Relaxed structures: Sr2OTe

Films of Sr2OTe with (110) faces were cut to different thicknesses. Each has the bulk's composition, and bare surfaces. Indices refer to the conventional cell of the ordered crystal (Cmcm). The in-plane lattice was held at the bulk's, and all atoms relaxed.

Sr2OTe (Cmcm), relaxed in r2SCAN+D3(BJ)-ATM:
{"group": "Cmcm", "cell": {"a": 4.262, "b": 14.709, "c": 7.175}, "sites": [["O", "4c", 0, 0.1078, 0.25], ["Sr", "4a", 0, 0, 0], ["Sr", "4c", 0, 0.3132, 0.75], ["Te", "4c", 0, 0.3699, 0.25]]}

The (110) surface of Sr2OTe (Cmcm), 4.1 Å film, relaxed in HSE06:
8
Lattice="7.2344 0 0 0 7.6932 0 0 0 16.004" pbc="T T F"
Sr 1.809 5.706 6.644
Te 5.426 6.286 6.765
O 1.809 0.076 7.205
Sr 0 1.186 8.002
Sr 3.617 1.186 8.002
O 5.426 2.297 8.799
Te 1.809 3.779 9.239
Sr 5.426 4.36 9.36

The (110) surface of Sr2OTe (Cmcm), 4.1 Å film, relaxed in PBEsol:
8
Lattice="7.1396 0 0 0 7.6068 0 0 0 16.004" pbc="T T F"
Sr 1.785 5.618 6.621
Te 5.355 6.207 6.785
O 1.785 0.076 7.154
Sr 0 1.173 8.002
Sr 3.57 1.173 8.002
O 5.355 2.269 8.85
Te 1.785 3.745 9.219
Sr 5.355 4.334 9.384

The (110) surface of Sr2OTe (Cmcm), 4.1 Å film, relaxed in r2SCAN:
8
Lattice="7.2204 0 0 0 7.6924 0 0 0 16.004" pbc="T T F"
Sr 1.805 5.696 6.618
Te 5.415 6.277 6.766
O 1.805 0.078 7.173
Sr 0 1.186 8.002
Sr 3.61 1.186 8.002
O 5.415 2.294 8.831
Te 1.805 3.788 9.238
Sr 5.415 4.368 9.386

The (110) surface of Sr2OTe (Cmcm), 4.1 Å film, relaxed in r2SCAN+D3(BJ)-ATM:
8
Lattice="7.175 0 0 0 7.6574 0 0 0 16.004" pbc="T T F"
Sr 1.794 5.665 6.598
Te 5.381 6.232 6.764
O 1.794 0.086 7.139
Sr 0 1.181 8.002
Sr 3.588 1.181 8.002
O 5.381 2.276 8.865
Te 1.794 3.786 9.24
Sr 5.381 4.353 9.406

The (110) surface of Sr2OTe (Cmcm), 8.1 Å film, relaxed in HSE06:
16
Lattice="7.2344 0 0 0 7.6932 0 0 0 20.062" pbc="T T F"
Sr 1.809 5.996 6.54
Te 5.426 6.636 6.537
O 1.809 7.338 8.237
Sr 3.648 1.081 8.48
Sr 7.204 1.081 8.48
Te 1.809 3.844 8.789
O 5.426 2.401 9.274
Sr 5.426 4.649 9.352
Sr 1.809 6.603 10.71
O 1.809 1.157 10.788
Te 5.426 7.407 11.273
Sr 0.03 2.477 11.582
Sr 3.587 2.477 11.582
O 5.426 3.914 11.825
Te 1.809 4.616 13.525
Sr 5.426 5.255 13.522

The (110) surface of Sr2OTe (Cmcm), 8.1 Å film, relaxed in PBEsol:
16
Lattice="7.1396 0 0 0 7.6068 0 0 0 20.062" pbc="T T F"
Sr 1.785 5.904 6.544
Te 5.355 6.562 6.575
O 1.785 7.21 8.259
Sr 3.591 1.062 8.506
Sr 7.118 1.062 8.506
Te 1.785 3.797 8.796
O 5.355 2.371 9.345
Sr 5.355 4.62 9.36
O 1.785 1.148 10.717
Sr 1.785 6.505 10.702
Te 5.355 7.328 11.266
Sr 0.022 2.456 11.556
Sr 3.548 2.456 11.556
O 5.355 3.915 11.803
Te 1.785 4.563 13.487
Sr 5.355 5.221 13.518

The (110) surface of Sr2OTe (Cmcm), 8.1 Å film, relaxed in r2SCAN:
16
Lattice="7.2204 0 0 0 7.6924 0 0 0 20.062" pbc="T T F"
Sr 1.805 5.998 6.511
Te 5.415 6.648 6.532
O 1.805 7.318 8.237
Sr 3.633 1.081 8.493
Sr 7.198 1.081 8.493
Te 1.805 3.85 8.772
O 5.415 2.402 9.318
Sr 5.415 4.662 9.351
O 1.805 1.156 10.744
Sr 1.805 6.588 10.711
Te 5.415 7.4 11.29
Sr 0.023 2.477 11.569
Sr 3.587 2.477 11.569
O 5.415 3.932 11.825
Te 1.805 4.603 13.53
Sr 5.415 5.253 13.551

The (110) surface of Sr2OTe (Cmcm), 8.1 Å film, relaxed in r2SCAN+D3(BJ)-ATM:
16
Lattice="7.175 0 0 0 7.6574 0 0 0 20.062" pbc="T T F"
Sr 1.794 5.966 6.502
Te 5.381 6.614 6.531
O 1.794 7.271 8.238
Sr 3.608 1.073 8.5
Sr 7.155 1.073 8.5
Te 1.794 3.835 8.771
O 5.381 2.394 9.337
Sr 5.381 4.651 9.35
O 1.794 1.148 10.725
Sr 1.794 6.548 10.712
Te 5.381 7.364 11.291
Sr 0.02 2.469 11.562
Sr 3.567 2.469 11.562
O 5.381 3.928 11.824
Te 1.794 4.585 13.531
Sr 5.381 5.233 13.56

The (110) surface of Sr2OTe (Cmcm), 12.2 Å film, relaxed in r2SCAN+D3(BJ)-ATM:
24
Lattice="7.175 0 0 0 7.6574 0 0 0 24.12" pbc="T T F"
Te 5.381 6.322 6.379
Sr 1.794 5.639 6.907
Sr 3.692 1.103 7.951
Sr 7.071 1.103 7.951
O 5.381 2.573 8.114
O 1.794 7.314 8.375
Te 1.794 3.544 9.325
Sr 5.381 4.47 9.313
Te 5.381 7.561 10.656
Sr 1.794 6.792 10.788
O 5.381 3.882 11.714
Sr 0 2.361 12.06
Sr 3.588 2.361 12.06
O 1.794 0.841 12.406
Sr 5.381 5.587 13.332
Te 1.794 4.819 13.464
Sr 1.794 0.253 14.807
Te 5.381 1.178 14.795
O 5.381 5.066 15.745
O 1.794 2.149 16.006
Sr 0.104 3.619 16.169
Sr 3.483 3.619 16.169
Sr 5.381 6.741 17.213
Te 1.794 6.058 17.741

The (110) surface of Sr2OTe (Cmcm), 16.2 Å film, relaxed in HSE06:
32
Lattice="7.2344 0 0 0 7.6932 0 0 0 28.178" pbc="T T F"
Te 5.426 6.375 6.359
Sr 1.809 5.711 6.926
Sr 3.732 1.104 7.959
Sr 7.12 1.104 7.959
O 5.426 2.558 8.153
O 1.809 7.375 8.397
Te 1.809 3.573 9.289
Sr 5.426 4.487 9.292
Te 5.426 7.564 10.642
Sr 1.809 6.836 10.816
O 5.426 3.893 11.692
Sr 3.632 2.377 11.996
Sr 7.219 2.377 11.996
O 1.809 0.877 12.424
Sr 5.426 5.577 13.373
Te 1.809 4.792 13.517
Te 5.426 1.138 14.661
Sr 1.809 0.354 14.805
O 5.426 5.053 15.754
Sr 0.015 3.553 16.182
Sr 3.602 3.553 16.182
O 1.809 2.038 16.486
Sr 5.426 6.788 17.362
Te 1.809 6.059 17.536
Sr 1.809 1.443 18.886
Te 5.426 2.358 18.889
O 5.426 6.249 19.781
O 1.809 3.372 20.025
Sr 0.115 4.827 20.219
Sr 3.502 4.827 20.219
Sr 5.426 0.22 21.252
Te 1.809 7.249 21.819

The (110) surface of Sr2OTe (Cmcm), 16.2 Å film, relaxed in PBEsol:
32
Lattice="7.1396 0 0 0 7.6068 0 0 0 28.178" pbc="T T F"
Te 5.355 6.281 6.429
Sr 1.785 5.595 6.974
Sr 3.675 1.074 8
Sr 7.035 1.074 8
O 5.355 2.538 8.166
O 1.785 7.241 8.452
Te 1.785 3.508 9.347
Sr 5.355 4.448 9.325
Te 5.355 7.495 10.654
Sr 1.785 6.722 10.842
O 5.355 3.871 11.701
Sr 3.582 2.347 12.015
Sr 7.127 2.347 12.015
O 1.785 0.837 12.447
Sr 5.355 5.542 13.373
Te 1.785 4.728 13.535
Te 5.355 1.136 14.643
Sr 1.785 0.322 14.805
O 5.355 5.027 15.731
Sr 0.012 3.517 16.163
Sr 3.558 3.517 16.163
O 1.785 1.993 16.477
Sr 5.355 6.749 17.336
Te 1.785 5.976 17.524
Te 5.355 2.356 18.831
Sr 1.785 1.416 18.853
O 5.355 6.23 19.726
O 1.785 3.326 20.012
Sr 0.105 4.79 20.178
Sr 3.465 4.79 20.178
Sr 5.355 0.269 21.204
Te 1.785 7.19 21.749

The (110) surface of Sr2OTe (Cmcm), 16.2 Å film, relaxed in r2SCAN:
32
Lattice="7.2204 0 0 0 7.6924 0 0 0 28.178" pbc="T T F"
Te 5.415 6.359 6.332
Sr 1.805 5.685 6.89
Sr 3.721 1.094 7.933
Sr 7.11 1.094 7.933
O 5.415 2.562 8.114
O 1.805 7.349 8.379
Te 1.805 3.561 9.28
Sr 5.415 4.49 9.272
Te 5.415 7.566 10.62
Sr 1.805 6.815 10.801
O 5.415 3.899 11.676
Sr 3.624 2.372 11.989
Sr 7.207 2.372 11.989
O 1.805 0.86 12.423
Sr 5.415 5.588 13.368
Te 1.805 4.786 13.519
Te 5.415 1.144 14.659
Sr 1.805 0.342 14.81
O 5.415 5.07 15.755
Sr 0.014 3.558 16.189
Sr 3.596 3.558 16.189
O 1.805 2.031 16.502
Sr 5.415 6.807 17.377
Te 1.805 6.056 17.558
Sr 1.805 1.44 18.905
Te 5.415 2.369 18.898
O 5.415 6.273 19.799
O 1.805 3.368 20.064
Sr 0.111 4.836 20.245
Sr 3.5 4.836 20.245
Sr 5.415 0.245 21.288
Te 1.805 7.264 21.846

The (110) surface of Sr2OTe (Cmcm), 16.2 Å film, relaxed in r2SCAN+D3(BJ)-ATM:
32
Lattice="7.175 0 0 0 7.6574 0 0 0 28.178" pbc="T T F"
Te 5.381 6.32 6.347
Sr 1.794 5.642 6.901
Sr 3.694 1.088 7.944
Sr 7.069 1.088 7.944
O 5.381 2.561 8.11
O 1.794 7.301 8.394
Te 1.794 3.541 9.304
Sr 5.381 4.475 9.285
Te 5.381 7.537 10.624
Sr 1.794 6.774 10.808
O 5.381 3.891 11.68
Sr 3.6 2.362 11.998
Sr 7.162 2.362 11.998
O 1.794 0.846 12.432
Sr 5.381 5.575 13.368
Te 1.794 4.765 13.525
Te 5.381 1.138 14.653
Sr 1.794 0.328 14.81
O 5.381 5.057 15.746
Sr 0.013 3.541 16.18
Sr 3.575 3.541 16.18
O 1.794 2.012 16.498
Sr 5.381 6.787 17.369
Te 1.794 6.023 17.554
Sr 1.794 1.428 18.893
Te 5.381 2.362 18.874
O 5.381 6.259 19.784
O 1.794 3.342 20.068
Sr 0.107 4.815 20.234
Sr 3.481 4.815 20.234
Sr 5.381 0.261 21.277
Te 1.794 7.24 21.831
